Relaxed structures: MnCo2Ge

In MnCo2Ge, one Co atom in 16 was replaced by As, Sn or Sb. All runs used one cell of 32 atoms, in which the atoms and the lattice relaxed.

As substituting for Co in MnCo2Ge (Fm-3m), 1 in 16, spin-polarized, relaxed in r2SCAN:
{"group": "F-43m", "cell": {"a": 11.488}, "sites": [["As", "4a", 0, 0, 0], ["Co", "4b", 0, 0, 0.5], ["Co", "4c", 0.25, 0.25, 0.25], ["Co", "4d", 0.25, 0.25, 0.75], ["Co", "24f", 0, 0, 0.2477], ["Co", "24g", 0, 0.25, 0.25], ["Ge", "16e", 0.1251, 0.1251, 0.3749], ["Ge", "16e", 0.1341, 0.1341, 0.8659], ["Mn", "16e", 0.1229, 0.1229, 0.6229], ["Mn", "16e", 0.1259, 0.1259, 0.1259]]}

As substituting for Co in MnCo2Ge (Fm-3m), 1 in 16, spin-polarized, relaxed in PBEsol:
{"group": "F-43m", "cell": {"a": 11.406}, "sites": [["As", "4a", 0, 0, 0], ["Co", "4b", 0, 0, 0.5], ["Co", "4c", 0.25, 0.25, 0.25], ["Co", "4d", 0.25, 0.25, 0.75], ["Co", "24f", 0, 0, 0.2501], ["Co", "24g", 0.0007, 0.25, 0.25], ["Ge", "16e", 0.1248, 0.1248, 0.3752], ["Ge", "16e", 0.1331, 0.1331, 0.8669], ["Mn", "16e", 0.1234, 0.1234, 0.6234], ["Mn", "16e", 0.1252, 0.1252, 0.1252]]}

As substituting for Co in MnCo2Ge (Fm-3m), 1 in 16, spin-polarized, relaxed in r2SCAN+rVV10:
{"group": "F-43m", "cell": {"a": 11.452}, "sites": [["As", "4a", 0, 0, 0], ["Co", "4b", 0, 0, 0.5], ["Co", "4c", 0.25, 0.25, 0.25], ["Co", "4d", 0.25, 0.25, 0.75], ["Co", "24f", 0, 0, 0.2477], ["Co", "24g", 0.0001, 0.25, 0.25], ["Ge", "16e", 0.125, 0.125, 0.375], ["Ge", "16e", 0.134, 0.134, 0.866], ["Mn", "16e", 0.1229, 0.1229, 0.6229], ["Mn", "16e", 0.1259, 0.1259, 0.1259]]}

Sn substituting for Co in MnCo2Ge (Fm-3m), 1 in 16, spin-polarized, relaxed in r2SCAN:
{"group": "F-43m", "cell": {"a": 11.59}, "sites": [["Co", "4b", 0, 0, 0.5], ["Co", "4c", 0.25, 0.25, 0.25], ["Co", "4d", 0.25, 0.25, 0.75], ["Co", "24f", 0, 0, 0.2461], ["Co", "24g", 0.0004, 0.25, 0.75], ["Ge", "16e", 0.1237, 0.1237, 0.3763], ["Ge", "16e", 0.1362, 0.1362, 0.8638], ["Mn", "16e", 0.1229, 0.1229, 0.6229], ["Mn", "16e", 0.1321, 0.1321, 0.1321], ["Sn", "4a", 0, 0, 0]]}

Sn substituting for Co in MnCo2Ge (Fm-3m), 1 in 16, spin-polarized, relaxed in PBEsol:
{"group": "F-43m", "cell": {"a": 11.461}, "sites": [["Co", "4b", 0, 0, 0.5], ["Co", "4c", 0.25, 0.25, 0.25], ["Co", "4d", 0.25, 0.25, 0.75], ["Co", "24f", 0, 0, 0.2478], ["Co", "24g", 0.0003, 0.25, 0.25], ["Ge", "16e", 0.1239, 0.1239, 0.3761], ["Ge", "16e", 0.1347, 0.1347, 0.8653], ["Mn", "16e", 0.1231, 0.1231, 0.6231], ["Mn", "16e", 0.1298, 0.1298, 0.1298], ["Sn", "4a", 0, 0, 0]]}

Sn substituting for Co in MnCo2Ge (Fm-3m), 1 in 16, spin-polarized, relaxed in r2SCAN+rVV10:
{"group": "F-43m", "cell": {"a": 11.547}, "sites": [["Co", "4b", 0, 0, 0.5], ["Co", "4c", 0.25, 0.25, 0.25], ["Co", "4d", 0.25, 0.25, 0.75], ["Co", "24f", 0, 0, 0.2463], ["Co", "24g", 0.0003, 0.25, 0.75], ["Ge", "16e", 0.1238, 0.1238, 0.3762], ["Ge", "16e", 0.136, 0.136, 0.864], ["Mn", "16e", 0.123, 0.123, 0.623], ["Mn", "16e", 0.1319, 0.1319, 0.1319], ["Sn", "4a", 0, 0, 0]]}

Sb substituting for Co in MnCo2Ge (Fm-3m), 1 in 16, spin-polarized, relaxed in r2SCAN:
{"group": "F-43m", "cell": {"a": 11.561}, "sites": [["Co", "4b", 0, 0, 0.5], ["Co", "4c", 0.25, 0.25, 0.25], ["Co", "4d", 0.25, 0.25, 0.75], ["Co", "24f", 0, 0, 0.2473], ["Co", "24g", 0.0001, 0.25, 0.75], ["Ge", "16e", 0.1242, 0.1242, 0.3758], ["Ge", "16e", 0.1364, 0.1364, 0.8636], ["Mn", "16e", 0.1227, 0.1227, 0.6227], ["Mn", "16e", 0.1299, 0.1299, 0.1299], ["Sb", "4a", 0, 0, 0]]}

Sb substituting for Co in MnCo2Ge (Fm-3m), 1 in 16, spin-polarized, relaxed in PBEsol:
{"group": "F-43m", "cell": {"a": 11.48}, "sites": [["Co", "4b", 0, 0, 0.5], ["Co", "4c", 0.25, 0.25, 0.25], ["Co", "4d", 0.25, 0.25, 0.75], ["Co", "24f", 0, 0, 0.2476], ["Co", "24g", 0.0004, 0.25, 0.25], ["Ge", "16e", 0.1241, 0.1241, 0.3759], ["Ge", "16e", 0.1359, 0.1359, 0.8641], ["Mn", "16e", 0.1228, 0.1228, 0.6228], ["Mn", "16e", 0.1296, 0.1296, 0.1296], ["Sb", "4a", 0, 0, 0]]}

Sb substituting for Co in MnCo2Ge (Fm-3m), 1 in 16, spin-polarized, relaxed in r2SCAN+rVV10:
{"group": "F-43m", "cell": {"a": 11.52}, "sites": [["Co", "4b", 0, 0, 0.5], ["Co", "4c", 0.25, 0.25, 0.25], ["Co", "4d", 0.25, 0.25, 0.75], ["Co", "24f", 0, 0, 0.2472], ["Co", "24g", 0.0001, 0.25, 0.75], ["Ge", "16e", 0.1242, 0.1242, 0.3758], ["Ge", "16e", 0.1362, 0.1362, 0.8638], ["Mn", "16e", 0.1227, 0.1227, 0.6227], ["Mn", "16e", 0.1298, 0.1298, 0.1298], ["Sb", "4a", 0, 0, 0]]}
